Orthorhombic W2RhNi from first principles

This crystal was derived from W2IrNi (Pmm2) by replacing Ir by Rh.

Method
The geometry is from r2SCAN (500 eV cutoff) under symmetry constraints. Values from the hybrid HSE06 follow a separate relaxation.

Computing times, on virtual CPUs of a shared AMD EPYC server
Method | k-points | One run
r2SCAN | 15×9×9 | 70 s on 1 CPU
r2SCAN+rVV10 | 15×9×9 | 39 s on 1 CPU
HSE06 | 12×7×7 | 43 s on 4 CPUs
HISS | 12×7×7 | 48 s on 4 CPUs
One run is the wall time to compute the 4-atom cell from scratch, at fixed geometry with those k-points, plus any analysis of its bands, orbitals and charges, which differs between methods.

The properties listed below are for a state with no moment on Ni. The plasma energy is the unscreened one, from the bands' slopes on the Fermi surface, which was sampled on a fine grid of its own, and not on the k-mesh. It is not the plasmon's energy, which is shifted by transitions between bands. Among metals that have been measured, Drude fits to optical data mostly come within 10% of such values for simple and noble metals. They are up to about 40% lower for transition metals and their compounds, and lower still for strongly correlated ones. The mean over directions is a root mean square. Spin-orbit coupling can matter with W: in tests on metals with 5d elements, it lowered the plasma energy by 5% typically and 17% at most. The resistivity is only the part that phonons cause in a perfect, ordered crystal, by the Boltzmann equation with harmonic phonons and no thermal expansion. In tests, half of 74 compounds measured 1.1 to 2 times r2SCAN's value, or 1.2 to 2.1 times PBEsol's, in part from their defects. A quarter measured more, carbides often several times as much, and a few about a third less than was computed. Spin-orbit coupling is left out, and can matter with W: in tests with Ta, W, Re, Ir and Pt, leaving it out put the resistivity 4 to 36% low. The mean over directions is the inverse of the mean conductivity, and is near a polycrystal's value. HSE06 tends to make a metal's bands too wide and its moments too large, so a GGA is often nearer to measurement.

Structure
The crystal is orthorhombic, Pmm2 (No. 25), with a = 2.701 Å, b = 4.338 Å, c = 4.749 Å. Its sites are Ni 1c (1/2, 0, 0.494); W 1a (0, 0, 0.999), 1b (0, 1/2, 0.345); Rh 1d (1/2, 1/2, 0.826).

Properties
Method | Formation energy (eV/atom) | Volume per atom (Å³) | Resistivity from phonons at 300 K (mean over directions), in μΩ cm | Drude plasma energy (mean over directions), in eV
r2SCAN | −0.018 | 13.91 | 15.0 | 5.51
HSE06 | 0.007 | 13.77 | n/a | n/a

It has no band gap in r2SCAN, and the states at the Fermi level are mainly W d and Ni d. It has none in HSE06 or HISS either.

Stability
At 0 K, r2SCAN finds no imaginary vibration in a supercell of 180 atoms.